Crystal record: CsVF4 (Pmmn)

The starting structure is Materials Project mp-1192215.

VASP relaxed the atoms and the lattice in PBE+U, with PBE PAW potentials (F, V_pv, Cs_sv), a 520 eV cutoff, Gaussian smearing of 0.05 eV, U = 3.25 eV on V d and 4×4×4 k-points along the computed cell's own vectors. r2SCAN was run once at that geometry, with no U, from the same starting spins. The spins are collinear and spin–orbit coupling is left out, so no moment has an orbital part. An atom's moment is the part within a sphere round it, so the atoms' moments needn't add up to the cell's. In a test, such moments on V to Ni lay typically 0.2 to 0.4 μB from measured ordered moments. In a test, a search of spin orders like the one below ended with antiparallel spins for three in four known antiferromagnets, and with parallel ones for seven in eight ferromagnets.

Computing times, on virtual CPUs of a shared Intel Xeon server
Method | k-points | Work | Runs | Total CPU time
PBE+U (VASP) | 4×4×4 | 1 cell of 24 atoms, relaxed | 8 | 23 h
r2SCAN (VASP) | 4×4×4 | 1 cell of 24 atoms, fixed geometry | 1 | 3.8 h
A total includes any relaxation, mostly from another method's geometry, and further runs for band edges, spin states, other properties or references, whose cells and meshes can differ.

The PBE+U formation energy is against the pure elements, each relaxed by the same method but with no U on V. It includes the fitted corrections of Wang et al. (2021) that the Materials Project uses: −0.462 eV for each F and −1.700 eV for each V. In a test on known compounds, such values lay typically 0.05 eV per atom from measured enthalpies, and over 0.18 in one case of ten. It doesn't show whether the crystal is stable against other compounds.

The crystal is orthorhombic (Pmmn). Its 24-atom cell in JSON:
{"lattice_angstrom": [[7.9652, 0.0, -0.024], [0.0, 6.7184, 0.0], [-7.9414, 0.0, 7.9425]], "species": ["F", "F", "F", "F", "F", "F", "F", "F", "F", "F", "F", "F", "F", "F", "F", "F", "V", "V", "V", "V", "Cs", "Cs", "Cs", "Cs"], "fractional": [[0.7815, 0.9783, 0.25], [0.2185, 0.9783, 0.25], [0.2185, 0.0217, 0.75], [0.7815, 0.0217, 0.75], [0.7177, 0.9452, 0.9677], [0.2823, 0.9452, 0.5323], [0.2823, 0.0548, 0.0323], [0.7177, 0.0548, 0.4677], [0.4561, 0.7171, 0.9899], [0.9764, 0.7171, 0.5101], [0.0236, 0.7171, 0.9899], [0.5439, 0.7171, 0.5101], [0.5439, 0.2829, 0.0101], [0.0236, 0.2829, 0.4899], [0.9764, 0.2829, 0.0101], [0.4561, 0.2829, 0.4899], [0.5, 0.0, 0.0], [0.0, 0.0, 0.5], [0.0, 0.0, 0.0], [0.5, 0.0, 0.5], [0.0, 0.5436, 0.25], [0.0, 0.4564, 0.75], [0.5, 0.4714, 0.25], [0.5, 0.5286, 0.75]]}

Spin moments in μB, in the same order of atoms:
PBE+U: 0.00 0.00 0.00 0.00 0.00 0.00 0.00 0.00 0.00 0.00 0.00 0.00 0.00 0.00 0.00 0.00 1.89 −1.89 −1.89 1.89 0.00 0.00 0.00 0.00
r2SCAN: 0.00 0.00 0.00 0.00 0.00 0.00 0.00 0.00 0.00 0.00 0.00 0.00 0.00 0.00 0.00 0.00 1.85 −1.85 −1.85 1.85 0.00 0.00 0.00 0.00

Net spin moment of the 24-atom cell: PBE+U gives 0.00 μB, r2SCAN gives 0.00 μB
Formation energy: PBE+U gives −3.228 eV/atom
Volume: PBE+U gives 17.66 Å³ per atom

In PBE+U the state given has antiparallel spins that cancel, and a gap at the computed k-points. Its spins started with sizes of 3 μB on V. The crystal was first relaxed from a start with parallel spins, and two other patterns of signs were then tried at that geometry. The lower lay 10 meV per atom of V below the first state, so it was relaxed in its turn and is the one given. The first had parallel spins, with a net moment of 8.00 μB for this cell. So small a difference leaves the true order open. The relaxation kept the symmetry of the atoms and their starting spins. Any distortions of under 0.02 Å were then averaged out. The crystal started in the space group P2/c and ended in Pmmn. That change may belong to this one state at 0 K, and need not be seen in a sample.